Na2H2OTe (Pm)

Na2H2OTe was modelled from Li2H2OS (Pm; itself made from NaOH by substitution) by replacing S by Te, then replacing Li by Na.

How was it computed?
Quantum ESPRESSO relaxed the cell in PBEsol, with PseudoDojo 0.4.1 norm-conserving PBEsol pseudopotentials, cutoffs of 80 Ry for the orbitals and 320 Ry for the density, and Gaussian smearing of 0.1 eV. That geometry also served for the hybrid HSE06 (VASP). A copy was also relaxed with the machine-learned potential SevenNet-0.

Computing times, on virtual CPUs of a shared server
Method | k-points | One run
PBEsol (Quantum ESPRESSO) | 9×9×8 | 1.9 min on 8 CPUs
r2SCAN+rVV10 (VASP) | 9×9×8 | not given
HSE06 (VASP) | 5×5×4 | not given
SevenNet-0 | n/a | under 1 s on 1 CPU
One run is the wall time to compute the 6-atom cell from scratch, at fixed geometry with those k-points, plus any analysis of its bands, orbitals and charges, which differs between methods.

A machine-learned potential finds that this structure, once disturbed, distorts and gains at least 11 meV per atom. Spin-orbit coupling is left out of the properties listed below, though the crystal holds Te.

What does the calculation predict?
Band gap (eV): PBEsol gives 1.36, HSE06 gives 2.39
Formation energy (eV/atom): PBEsol gives −0.847, SevenNet-0 gives −0.848
Volume per atom (Å³): PBEsol gives 17.58, SevenNet-0 gives 19.01
Bulk modulus (GPa): SevenNet-0 gives 13
Harmonic-mean electron mass (m_e): PBEsol gives 0.434

In PBEsol the gap is indirect; the valence edge is mainly Te p. Local-orbital PBE in the program CP2K has no result, as it failed a test of convergence.

What is known of its stability?
At 0 K, SevenNet-0 finds no imaginary vibration in a supercell of 48 atoms.

Where are the atoms?
The crystal is monoclinic, Pm (No. 6), with a = 4.530 Å, b = 4.671 Å, c = 4.986 Å, β = 90.3°. Its sites are H 1a (0.227, 0, 0.371), 1b (0.349, 1/2, 0.634); Na 1a (0.360, 0, 0.881), 1b (0.855, 1/2, 0.908); O 1b (0.354, 1/2, 0.829); Te 1a (0.854, 0, 0.377).